Relaxed structures: Ta5S8

In a sheet of Ta5S8, one Ta atom in 10 (site 1 of 3) was replaced by Nb, Mo or W. All runs used one cell of 26 atoms, in which the atoms and the in-plane lattice relaxed.

A sheet of Ta5S8, relaxed in r2SCAN (VASP):
26
Lattice="0 -6.5405 0 5.7732 3.2703 0 0 0 22.6129" pbc="T T F"
S 1.826 -3.27 6.526
S 4.709 -1.635 6.543
S 1.826 0 6.526
S 4.709 1.635 6.543
Ta 2.773 -4.905 8.103
Ta 5.7 -3.27 8.078
Ta 2.773 -1.635 8.103
Ta 5.7 0 8.078
S 1.83 -3.27 9.707
S 4.688 -1.635 9.734
S 1.83 0 9.707
S 4.688 1.635 9.734
Ta 0 -3.27 11.306
Ta 0 0 11.306
S 1.085 -4.905 12.879
S 3.943 -3.27 12.906
S 1.085 -1.635 12.879
S 3.943 0 12.906
Ta 0.073 -3.27 14.535
Ta 3 -1.635 14.51
Ta 0.073 0 14.535
Ta 3 1.635 14.51
S 1.065 -4.905 16.07
S 3.947 -3.27 16.087
S 1.065 -1.635 16.07
S 3.947 0 16.087

A sheet of Ta5S8, relaxed in PBEsol (VASP):
26
Lattice="0 -6.461 0 5.7091 3.2305 0 0 0 22.6129" pbc="T T F"
S 1.811 -3.231 6.531
S 1.811 0 6.531
S 4.665 -1.615 6.551
S 4.665 1.615 6.551
Ta 2.749 -4.846 8.116
Ta 5.645 -3.231 8.099
Ta 2.749 -1.615 8.116
Ta 5.645 0 8.099
S 1.824 -3.231 9.721
S 4.635 -1.615 9.738
S 1.824 0 9.721
S 4.635 1.615 9.738
Ta 0 -3.231 11.306
Ta 0 0 11.306
S 1.074 -4.846 12.875
S 3.885 -3.231 12.892
S 1.074 -1.615 12.875
S 3.885 0 12.892
Ta 0.064 -3.231 14.514
Ta 2.96 -1.615 14.497
Ta 0.064 0 14.514
Ta 2.96 1.615 14.497
S 1.045 -4.846 16.062
S 3.898 -3.231 16.082
S 1.045 -1.615 16.062
S 3.898 0 16.082

Nb substituting for Ta (site 1 of 3) in a sheet of Ta5S8, 1 in 10, relaxed in r2SCAN (VASP):
26
Lattice="0 -6.5474 0 5.7745 3.2737 0 0 0 22.6129" pbc="T T F"
S 1.833 -3.274 6.521
S 4.716 -1.637 6.537
S 1.832 0 6.519
S 4.716 1.637 6.537
Ta 2.78 -4.913 8.095
Ta 5.706 -3.274 8.074
Ta 2.78 -1.635 8.095
Ta 5.706 0 8.071
S 1.835 -3.274 9.704
S 4.696 -1.63 9.718
S 1.838 0 9.69
S 4.696 1.63 9.718
Ta 0 -3.274 11.306
Nb 0 0 11.306
S 1.079 -4.903 12.895
S 3.937 -3.274 12.923
S 1.079 -1.644 12.895
S 3.94 0 12.909
Ta 0.068 -3.274 14.542
Ta 2.995 -1.639 14.518
Ta 0.068 0 14.539
Ta 2.995 1.639 14.518
S 1.059 -4.911 16.076
S 3.942 -3.274 16.093
S 1.059 -1.636 16.076
S 3.941 0 16.092

Nb substituting for Ta (site 1 of 3) in a sheet of Ta5S8, 1 in 10, relaxed in PBEsol (VASP):
26
Lattice="0 -6.4669 0 5.7087 3.2334 0 0 0 22.6129" pbc="T T F"
S 1.817 -3.233 6.527
S 4.669 -1.617 6.546
S 1.816 0 6.527
S 4.669 1.617 6.546
Ta 2.753 -4.852 8.111
Ta 5.648 -3.233 8.097
Ta 2.753 -1.615 8.111
Ta 5.648 0 8.094
S 1.827 -3.233 9.719
S 4.641 -1.612 9.727
S 1.828 0 9.709
S 4.641 1.612 9.727
Ta 0 -3.233 11.306
Nb 0 0 11.306
S 1.068 -4.846 12.886
S 3.881 -3.233 12.904
S 1.068 -1.621 12.886
S 3.881 0 12.894
Ta 0.06 -3.233 14.519
Ta 2.956 -1.619 14.502
Ta 0.061 0 14.516
Ta 2.956 1.619 14.502
S 1.04 -4.851 16.067
S 3.893 -3.233 16.086
S 1.04 -1.616 16.067
S 3.892 0 16.085

Mo substituting for Ta (site 1 of 3) in a sheet of Ta5S8, 1 in 10, relaxed in r2SCAN (VASP):
26
Lattice="0 -6.5373 0 5.786 3.2686 0 0 0 22.6129" pbc="T T F"
S 1.856 -3.269 6.569
S 4.738 -1.634 6.594
S 1.853 0 6.571
S 4.738 1.634 6.594
Ta 5.74 -3.269 8.129
Ta 5.747 0 8.12
Ta 2.789 -4.908 8.154
Ta 2.789 -1.63 8.154
S 1.848 0 9.744
S 1.861 -3.269 9.757
S 4.718 -1.636 9.756
S 4.718 1.636 9.756
Ta 0 -3.269 11.306
Mo 0 0 11.306
S 1.068 -4.905 12.857
S 3.938 -3.269 12.869
S 1.068 -1.632 12.857
S 3.925 0 12.856
Ta 0.039 -3.269 14.493
Ta 2.996 -1.639 14.459
Ta 0.046 0 14.484
Ta 2.996 1.639 14.459
S 1.048 -4.903 16.019
S 3.933 -3.269 16.042
S 1.048 -1.634 16.019
S 3.93 0 16.044

Mo substituting for Ta (site 1 of 3) in a sheet of Ta5S8, 1 in 10, relaxed in PBEsol (VASP):
26
Lattice="0 -6.4584 0 5.7204 3.2292 0 0 0 22.6129" pbc="T T F"
S 1.836 -3.229 6.573
S 4.688 -1.614 6.602
S 1.832 0 6.577
S 4.688 1.614 6.602
Ta 5.677 -3.229 8.149
Ta 5.684 0 8.144
Ta 2.762 -4.846 8.167
Ta 2.762 -1.612 8.167
S 1.851 -3.229 9.772
S 4.658 -1.62 9.766
S 1.834 0 9.764
S 4.658 1.62 9.766
Ta 0 -3.229 11.306
Mo 0 0 11.306
S 1.063 -4.849 12.847
S 3.887 -3.229 12.849
S 1.063 -1.609 12.847
S 3.869 0 12.841
Ta 2.959 -1.617 14.446
Ta 2.959 1.617 14.446
Ta 0.037 -3.229 14.469
Ta 0.043 0 14.464
S 1.032 -4.844 16.011
S 3.888 -3.229 16.036
S 1.032 -1.615 16.011
S 3.885 0 16.04

W substituting for Ta (site 1 of 3) in a sheet of Ta5S8, 1 in 10, relaxed in r2SCAN (VASP):
26
Lattice="0 -6.5229 0 5.7863 3.2614 0 0 0 22.6129" pbc="T T F"
S 1.848 -3.261 6.567
S 4.73 -1.63 6.59
S 1.846 0 6.569
S 4.73 1.63 6.59
Ta 5.733 -3.261 8.123
Ta 5.737 0 8.119
Ta 2.784 -4.896 8.154
Ta 2.784 -1.627 8.154
S 1.853 -3.261 9.753
S 4.709 -1.64 9.765
S 1.835 0 9.753
S 4.709 1.64 9.765
Ta 0 -3.261 11.306
W 0 0 11.306
S 1.077 -4.902 12.848
S 1.077 -1.621 12.848
S 3.952 -3.261 12.859
S 3.933 0 12.86
Ta 0.049 -3.261 14.494
Ta 3.002 -1.634 14.459
Ta 0.053 0 14.49
Ta 3.002 1.634 14.459
S 1.056 -4.892 16.023
S 3.941 -3.261 16.044
S 1.056 -1.631 16.023
S 3.939 0 16.045

W substituting for Ta (site 1 of 3) in a sheet of Ta5S8, 1 in 10, relaxed in PBEsol (VASP):
26
Lattice="0 -6.4445 0 5.7212 3.2223 0 0 0 22.6129" pbc="T T F"
S 1.827 -3.222 6.57
S 4.681 -1.61 6.596
S 1.825 0 6.572
S 4.681 1.61 6.596
Ta 5.671 -3.222 8.142
Ta 5.675 0 8.142
Ta 2.757 -4.835 8.164
Ta 2.757 -1.609 8.164
S 1.844 -3.222 9.766
S 4.649 -1.621 9.771
S 1.824 0 9.767
S 4.649 1.621 9.771
Ta 0 -3.222 11.306
W 0 0 11.306
S 1.072 -4.844 12.842
S 3.897 -3.222 12.846
S 1.072 -1.601 12.842
S 3.877 0 12.847
Ta 2.964 -1.613 14.449
Ta 2.964 1.613 14.449
Ta 0.046 -3.222 14.471
Ta 0.05 0 14.471
S 1.04 -4.833 16.017
S 3.896 -3.222 16.041
S 1.04 -1.612 16.017
S 3.894 0 16.043
